Relaxed structures: Cs2S3

Films of Cs2S3 with (100) faces were cut to different thicknesses. Each has the bulk's composition, and bare surfaces. The in-plane lattice was held at the bulk's, and all atoms relaxed.

The (100) surface of Cs2S3 (Cmc21), 7.6 Å film, relaxed in r2SCAN (VASP):
20
Lattice="8.1698 0 0 0 11.136 0 0 0 20.1446" pbc="T T F"
S 2.832 3.41 6.618
S 6.916 7.726 6.618
Cs 7.791 4.58 7.83
Cs 3.706 6.556 7.83
S 3.941 3.151 8.331
S 8.026 7.985 8.331
Cs 1.481 0.782 8.377
Cs 5.566 10.354 8.377
S 2.738 3.694 9.964
S 6.823 7.442 9.964
S 6.823 1.874 10.18
S 2.738 9.262 10.18
S 8.026 2.417 11.813
Cs 5.566 4.786 11.768
Cs 1.481 6.35 11.768
S 3.941 8.719 11.813
Cs 3.706 0.988 12.315
Cs 7.791 10.148 12.315
S 6.916 2.158 13.527
S 2.832 8.978 13.527

The (100) surface of Cs2S3 (Cmc21), 7.6 Å film, relaxed in PBEsol (GPAW):
20
Lattice="7.9338 0 0 0 10.9821 0 0 0 20.1446" pbc="T T F"
S 2.762 3.381 6.661
S 6.729 7.601 6.661
Cs 7.563 4.528 7.886
Cs 3.596 6.454 7.886
Cs 1.442 0.805 8.385
S 3.859 3.114 8.391
S 7.825 7.868 8.391
Cs 5.409 10.177 8.385
S 2.614 3.635 10.013
S 6.581 7.347 10.013
S 6.581 1.856 10.132
S 2.614 9.126 10.132
S 7.825 2.377 11.754
Cs 5.409 4.686 11.76
Cs 1.442 6.296 11.76
S 3.859 8.605 11.754
Cs 3.596 0.963 12.258
Cs 7.563 10.019 12.258
S 6.729 2.11 13.484
S 2.762 8.872 13.484

The (100) surface of Cs2S3 (Cmc21), 11.4 Å film, relaxed in r2SCAN (VASP):
30
Lattice="8.1698 0 0 0 11.136 0 0 0 23.9296" pbc="T T F"
S 2.845 3.318 6.543
S 6.93 7.818 6.543
Cs 7.793 4.602 7.781
Cs 3.708 6.534 7.781
S 3.912 3.143 8.295
S 7.997 7.993 8.295
Cs 1.48 0.782 8.364
Cs 5.564 10.354 8.364
S 2.703 3.815 9.863
S 6.788 7.321 9.863
S 6.896 1.889 10.286
S 2.811 9.247 10.286
Cs 3.728 1.2 11.965
S 8.07 2.295 11.965
Cs 5.547 4.795 11.965
Cs 1.462 6.341 11.965
S 3.985 8.841 11.965
Cs 7.812 9.936 11.965
S 6.896 1.889 13.643
S 2.811 9.247 13.643
S 2.703 3.815 14.067
S 6.788 7.321 14.067
Cs 1.48 0.782 15.565
S 3.912 3.143 15.635
S 7.997 7.993 15.635
Cs 5.564 10.354 15.565
Cs 7.793 4.602 16.149
Cs 3.708 6.534 16.149
S 2.845 3.318 17.387
S 6.93 7.818 17.387

The (100) surface of Cs2S3 (Cmc21), 11.4 Å film, relaxed in PBEsol (GPAW):
30
Lattice="7.9338 0 0 0 10.9821 0 0 0 23.9296" pbc="T T F"
S 2.761 3.304 6.624
S 6.728 7.678 6.624
Cs 7.552 4.545 7.885
Cs 3.585 6.437 7.885
Cs 1.453 0.799 8.414
S 3.826 3.111 8.383
S 7.793 7.872 8.383
Cs 5.42 10.183 8.414
S 2.588 3.742 9.955
S 6.555 7.241 9.955
S 6.685 1.867 10.284
S 2.718 9.115 10.284
Cs 3.625 1.146 11.965
S 7.875 2.281 11.965
Cs 5.39 4.689 11.965
Cs 1.423 6.293 11.965
S 3.908 8.701 11.965
Cs 7.592 9.836 11.965
S 6.685 1.867 13.645
S 2.718 9.115 13.645
S 2.588 3.742 13.974
S 6.555 7.241 13.974
Cs 1.453 0.799 15.516
S 3.826 3.111 15.546
S 7.793 7.872 15.546
Cs 5.42 10.183 15.516
Cs 7.552 4.545 16.044
Cs 3.585 6.437 16.044
S 2.761 3.304 17.305
S 6.728 7.678 17.305

The (100) surface of Cs2S3 (Cmc21), 15.1 Å film, relaxed in r2SCAN (VASP):
40
Lattice="8.1698 0 0 0 11.136 0 0 0 27.7145" pbc="T T F"
S 2.852 3.303 6.524
S 6.937 7.833 6.524
Cs 7.806 4.608 7.723
Cs 3.721 6.528 7.723
Cs 1.455 0.789 8.344
S 3.909 3.142 8.283
S 7.994 7.994 8.283
Cs 5.54 10.347 8.344
S 2.7 3.849 9.838
S 6.785 7.287 9.838
S 6.858 1.935 10.19
S 2.773 9.201 10.19
Cs 3.711 1.195 11.918
S 8.047 2.276 11.872
Cs 5.572 4.78 11.927
Cs 1.487 6.356 11.927
S 3.962 8.86 11.872
Cs 7.796 9.941 11.918
S 6.91 1.793 13.546
S 2.825 9.343 13.546
S 2.825 3.775 14.168
S 6.91 7.361 14.168
Cs 1.487 0.788 15.787
S 3.962 3.292 15.842
Cs 7.796 4.373 15.796
Cs 3.711 6.763 15.796
S 8.047 7.844 15.842
Cs 5.572 10.348 15.787
S 2.773 3.633 17.524
S 6.858 7.503 17.524
S 6.785 1.719 17.877
S 2.7 9.417 17.877
S 7.994 2.426 19.432
Cs 5.54 4.779 19.37
Cs 1.455 6.357 19.37
S 3.909 8.71 19.432
Cs 3.721 0.96 19.991
Cs 7.806 10.176 19.991
S 6.937 2.265 21.191
S 2.852 8.871 21.191

The (100) surface of Cs2S3 (Cmc21), 15.1 Å film, relaxed in PBEsol (GPAW):
40
Lattice="7.9338 0 0 0 10.9821 0 0 0 27.7145" pbc="T T F"
S 2.77 3.293 6.636
S 6.737 7.689 6.636
Cs 7.561 4.551 7.861
Cs 3.594 6.431 7.861
Cs 1.429 0.813 8.425
S 3.829 3.112 8.4
S 7.796 7.87 8.4
Cs 5.395 10.169 8.425
S 2.589 3.773 9.962
S 6.556 7.209 9.962
S 6.632 1.909 10.218
S 2.665 9.073 10.218
S 7.844 2.263 11.894
S 3.877 8.719 11.894
Cs 3.607 1.145 11.958
Cs 5.414 4.683 11.969
Cs 1.447 6.299 11.969
Cs 7.574 9.837 11.958
S 6.705 1.787 13.581
S 2.738 9.196 13.581
S 2.738 3.705 14.134
S 6.705 7.278 14.134
Cs 1.447 0.808 15.746
Cs 5.414 10.174 15.746
S 3.877 3.228 15.821
Cs 7.574 4.346 15.756
Cs 3.607 6.636 15.756
S 7.844 7.754 15.821
S 2.665 3.582 17.497
S 6.632 7.4 17.497
S 6.556 1.718 17.753
S 2.589 9.264 17.753
S 7.796 2.379 19.315
Cs 5.395 4.678 19.29
Cs 1.429 6.304 19.29
S 3.829 8.603 19.315
Cs 3.594 0.94 19.853
Cs 7.561 10.043 19.853
S 6.737 2.198 21.079
S 2.77 8.784 21.079
